Computed properties of ZrTiTaN3 (P3m1)

This crystal was built from ZrTiNbN3 (P3m1; itself made from TiN by substitution) by replacing Nb by Ta.

Structure relaxed by PBEsol in the program GPAW. Relaxed separately: the machine-learned potential PET-OMat-S and PBE (VASP).

Computing times, on virtual CPUs of a shared server
Method | k-points | One run
PBEsol (GPAW) | 14×14×5 | 2.2 min on 4 CPUs
PBE (VASP) | 14×14×5 | not given
rSCAN (VASP) | 14×14×5 | not given
PET-OMat-S | n/a | under 1 s on 1 CPU
One run is the wall time to compute the 6-atom cell from scratch, at fixed geometry with those k-points, plus any analysis of its bands, orbitals and charges, which differs between methods.

The density of states is a broadened average over interpolated bands, and can be 20% or more from the value at the Fermi level itself.

The crystal is trigonal (P3m1). Its primitive cell in extended XYZ format, in Å:
6
Lattice="3.0984 0 0 -1.5492 2.6833 0 0 0 7.5823" pbc="T T T"
N 0 1.789 6.24
N 0 0 3.747
N 1.549 0.894 1.38
Ti 0 1.789 2.558
Zr 0 0 0.033
Ta 1.549 0.894 4.998

Method | Formation energy (eV/atom) | Volume per atom (Å³) | Bulk modulus (GPa) | Density of states at E_F (states/eV per atom)
PBEsol | −1.642 | 10.51 | n/a | 0.40
PET-OMat-S | −1.505 | 10.84 | 276 | n/a
PBE | −1.448 | 10.84 | n/a | 0.42

It has no band gap in PBEsol, and the states at the Fermi level are mainly Ti d, Ta d and Zr d.

At 0 K, PET-OMat-S finds it unstable, with imaginary vibration in a supercell of 24 atoms (down to 75i cm⁻¹).